Relaxed structures: Mg2CuTeO6

One point defect at a time was put into Mg2CuTeO6: O vacancy (site 1 of 6); O vacancy (site 6 of 6); Mg vacancy (6-fold site). The perfect cell has 30 atoms. Its lattice was held, and the atoms relaxed.

Mg2CuTeO6 (P1), spin-polarized, relaxed in r2SCAN:
30
Lattice="-2.615 1.9624 -4.6241 4.9777 -2.6361 -4.6436 -7.4481 -4.6142 -0.0062" pbc="T T T"
Cu 2.361 -0.675 -9.255
Mg -0.053 -2.397 -8.567
O -4.183 -4.115 -7.829
O 0.855 -0.734 -7.809
O -1.849 -2.487 -7.684
Te -2.549 -3.999 -6.798
Te -0.115 0.61 -6.787
Mg -2.616 -1.01 -6.378
Mg 2.397 -1.004 -6.382
O -3.238 -5.355 -5.617
O -3.361 -2.718 -5.57
O 1.653 -2.713 -5.575
O -0.804 -0.746 -5.606
O -6.055 -4.072 -5.511
O -1.042 -4.067 -5.516
Cu -5.051 -2.648 -4.622
Cu -0.038 -2.643 -4.626
Mg -2.452 -4.365 -3.938
Mg -0.017 0.244 -3.927
O -6.557 -2.707 -3.176
O -1.543 -2.701 -3.18
O -4.147 -1.474 -3.189
O 0.866 -1.468 -3.194
O -4.248 -4.454 -3.056
O -1.813 0.155 -3.045
Te -2.513 -1.357 -2.159
Mg -5.015 -2.977 -1.749
O -3.202 -2.713 -0.978
O -5.759 -4.686 -0.942
O -1.006 -1.426 -0.877

Mg2CuTeO6 (P1), spin-polarized, relaxed in PBEsol:
30
Lattice="-2.6227 1.9837 -4.6301 4.9834 -2.6417 -4.6346 -7.4553 -4.6313 -0.0006" pbc="T T T"
Cu -5.097 -5.288 -9.249
Mg -0.055 -2.395 -8.558
O -4.208 -4.122 -7.824
O 0.864 -0.726 -7.817
O -1.861 -2.473 -7.687
Te -2.554 -3.999 -6.796
Te -0.119 0.63 -6.794
Mg -2.624 -0.998 -6.376
Mg 2.397 -0.996 -6.377
O -3.234 -5.372 -5.608
O -3.372 -2.711 -5.558
O 1.648 -2.709 -5.559
O -0.799 -0.743 -5.606
O -6.058 -4.071 -5.496
O -1.038 -4.069 -5.497
Cu -5.06 -2.644 -4.616
Cu -0.039 -2.642 -4.617
Mg -2.452 -4.38 -3.927
Mg -0.018 0.249 -3.925
O -6.554 -2.713 -3.185
O -1.534 -2.711 -3.186
O -4.171 -1.478 -3.19
O 0.85 -1.476 -3.192
O -4.259 -4.459 -3.056
O -1.824 0.171 -3.054
Te -2.516 -1.355 -2.162
Mg -5.021 -2.983 -1.744
O -3.197 -2.728 -0.975
O -5.77 -4.696 -0.926
O -1.001 -1.425 -0.864

A neutral O vacancy (site 1 of 6) in Mg2CuTeO6 (P1), 30-atom cell, spin-polarized, relaxed in r2SCAN:
29
Lattice="-2.615 1.9624 -4.6241 4.9777 -2.6361 -4.6436 -7.4481 -4.6142 -0.0062" pbc="T T T"
Mg -0.002 -2.382 -8.54
O 0.971 -0.684 -7.81
O -1.772 -2.416 -7.671
Te -2.624 -4 -6.968
Te -7.531 -3.992 -6.779
Mg -2.573 -1.054 -6.354
Mg 2.381 -1.105 -6.253
O -1.134 -4.064 -5.578
O -0.755 -0.742 -5.593
O -3.24 -5.444 -5.499
O -6.012 -4.08 -5.536
O 1.669 -2.782 -5.506
O -3.384 -2.712 -5.531
Cu -2.599 -7.147 -4.838
Cu -0.043 -2.713 -4.613
Cu -5.087 -2.593 -4.642
Mg -2.667 -4.051 -4.154
Mg 0 0.216 -3.911
O -6.471 -2.77 -3.22
O -1.529 -2.723 -3.185
O -4.118 -1.463 -3.154
O 0.909 -1.473 -3.181
O -4.219 -4.438 -3.01
O -1.776 0.142 -2.966
Te -2.497 -1.403 -2.127
Mg -5.047 -2.949 -1.759
O -3.237 -2.742 -0.958
O -5.776 -4.663 -0.904
O -1.011 -1.54 -0.858

A neutral O vacancy (site 1 of 6) in Mg2CuTeO6 (P1), 30-atom cell, spin-polarized, relaxed in PBEsol:
29
Lattice="-2.6227 1.9837 -4.6301 4.9834 -2.6417 -4.6346 -7.4553 -4.6313 -0.0006" pbc="T T T"
Mg 0.002 -2.376 -8.531
O 0.986 -0.669 -7.818
O -1.781 -2.408 -7.674
Te -2.625 -4.002 -6.964
Te -7.544 -3.986 -6.778
Mg -2.578 -1.04 -6.353
Mg 2.374 -1.103 -6.247
O -1.133 -4.067 -5.558
O -0.747 -0.742 -5.593
O -3.237 -5.454 -5.507
O -6.012 -4.075 -5.522
O 1.665 -2.785 -5.485
O -3.395 -2.706 -5.526
Cu -2.608 -7.158 -4.821
Cu -0.047 -2.713 -4.604
Cu -5.093 -2.585 -4.64
Mg -2.677 -4.058 -4.145
Mg -0.002 0.217 -3.906
O -6.474 -2.775 -3.231
O -1.518 -2.738 -3.186
O -4.142 -1.473 -3.155
O 0.892 -1.485 -3.179
O -4.237 -4.441 -3.012
O -1.789 0.152 -2.973
Te -2.499 -1.406 -2.127
Mg -5.054 -2.957 -1.751
O -3.232 -2.762 -0.951
O -5.789 -4.671 -0.886
O -1.004 -1.539 -0.846

A neutral O vacancy (site 6 of 6) in Mg2CuTeO6 (P1), 30-atom cell, spin-polarized, relaxed in r2SCAN:
29
Lattice="-2.615 1.9624 -4.6241 4.9777 -2.6361 -4.6436 -7.4481 -4.6142 -0.0062" pbc="T T T"
Cu 2.346 -0.678 -9.224
Mg 0.005 -2.397 -8.502
O -4.272 -3.942 -7.927
O 0.987 -0.831 -7.759
O -1.81 -2.417 -7.672
Te -2.651 -3.921 -6.904
Te -7.439 -3.864 -6.74
Mg 2.368 -1.253 -6.394
Mg -2.362 -1.008 -6.215
O -3.354 -5.285 -5.752
O -1.127 -4.033 -5.601
O -3.376 -2.667 -5.593
O 1.743 -2.897 -5.42
O -0.486 -0.577 -5.36
Cu -5.103 -2.609 -4.686
Cu 0.007 -2.773 -4.55
Mg -2.609 -4.245 -4.09
O -4.579 -4.154 -3.509
O -6.712 -2.588 -3.372
Mg 0.138 0.095 -3.427
O -1.53 -2.767 -3.196
O 1.011 -1.68 -3.085
O -4.098 -1.433 -3.051
O -1.749 0.022 -2.939
Te -2.461 -1.505 -2.097
Mg -5.093 -2.862 -1.879
O -6.098 -4.49 -1.3
O -3.224 -2.921 -0.981
O -0.964 -1.565 -0.82

A neutral O vacancy (site 6 of 6) in Mg2CuTeO6 (P1), 30-atom cell, spin-polarized, relaxed in PBEsol:
29
Lattice="-2.6227 1.9837 -4.6301 4.9834 -2.6417 -4.6346 -7.4553 -4.6313 -0.0006" pbc="T T T"
Cu 2.342 -0.658 -9.219
Mg 0.006 -2.399 -8.495
O -4.301 -3.948 -7.922
O 0.99 -0.814 -7.759
O -1.814 -2.399 -7.667
Te -2.657 -3.92 -6.903
Te -7.454 -3.854 -6.759
Mg 2.365 -1.246 -6.381
Mg -2.364 -0.997 -6.202
O -3.348 -5.303 -5.744
O -1.124 -4.035 -5.579
O -3.386 -2.666 -5.576
O 1.745 -2.896 -5.399
O -0.458 -0.557 -5.368
Cu -5.115 -2.605 -4.685
Cu 0.009 -2.78 -4.536
Mg -2.612 -4.254 -4.081
O -4.594 -4.17 -3.506
O -6.71 -2.593 -3.385
Mg 0.134 0.108 -3.434
O -1.517 -2.786 -3.189
O 0.986 -1.686 -3.087
O -4.115 -1.444 -3.057
O -1.764 0.032 -2.956
Te -2.463 -1.506 -2.099
Mg -5.101 -2.865 -1.87
O -6.112 -4.503 -1.294
O -3.227 -2.933 -0.971
O -0.957 -1.561 -0.804

A neutral Mg vacancy (6-fold site) in Mg2CuTeO6 (P1), 30-atom cell, spin-polarized, relaxed in r2SCAN:
29
Lattice="-2.615 1.9624 -4.6241 4.9777 -2.6361 -4.6436 -7.4481 -4.6142 -0.0062" pbc="T T T"
Mg -0.012 -2.422 -8.571
O -4.188 -4.115 -7.777
O -1.851 -2.536 -7.796
O 0.854 -0.697 -7.835
Te -2.525 -3.94 -6.802
Te -0.216 0.587 -6.827
Mg 2.366 -1.005 -6.366
O -3.197 -5.455 -5.589
O 1.602 -2.751 -5.627
O -0.647 -0.778 -5.606
O -1.045 -4.053 -5.511
O -6.035 -4.004 -5.471
O -3.408 -2.921 -5.405
Cu -2.53 -7.164 -4.69
Cu -5.048 -2.688 -4.565
Cu -0.025 -2.659 -4.523
Mg -0.068 0.299 -3.958
Mg -2.471 -4.33 -3.908
O -1.58 -2.652 -3.289
O 0.896 -1.36 -3.329
O -6.539 -2.714 -3.166
O -4.171 -1.527 -3.185
O -1.856 0.2 -3.072
O -4.261 -4.463 -3.007
Te -2.438 -1.385 -2.185
Mg -4.978 -2.975 -1.707
O -3.126 -2.75 -0.999
O -5.797 -4.699 -0.911
O -1.017 -1.308 -0.868

A neutral Mg vacancy (6-fold site) in Mg2CuTeO6 (P1), 30-atom cell, spin-polarized, relaxed in PBEsol (doubtful):
29
Lattice="-2.6227 1.9837 -4.6301 4.9834 -2.6417 -4.6346 -7.4553 -4.6313 -0.0006" pbc="T T T"
Mg 0.014 -2.44 -8.55
O -4.217 -4.097 -7.818
O -1.829 -2.523 -7.796
O 0.865 -0.706 -7.819
Te -2.559 -3.905 -6.803
Te -0.229 0.598 -6.835
Mg 2.366 -0.991 -6.333
O -3.164 -5.401 -5.661
O -0.676 -0.754 -5.612
O -6.048 -4.008 -5.455
O -1.005 -4.015 -5.461
O 1.583 -2.762 -5.534
O -3.417 -2.82 -5.421
Cu -2.515 -7.218 -4.623
Cu -5.051 -2.694 -4.549
Cu -0.016 -2.687 -4.492
Mg -0.089 0.331 -3.958
Mg -2.493 -4.36 -3.934
O 0.854 -1.385 -3.37
O -1.527 -2.7 -3.297
O -6.523 -2.702 -3.178
O -4.17 -1.546 -3.167
O -4.291 -4.491 -3.04
O -1.887 0.194 -3.039
Te -2.425 -1.415 -2.173
Mg -5.004 -2.984 -1.708
O -3.128 -2.789 -1.02
O -5.817 -4.706 -0.933
O -1.031 -1.319 -0.837
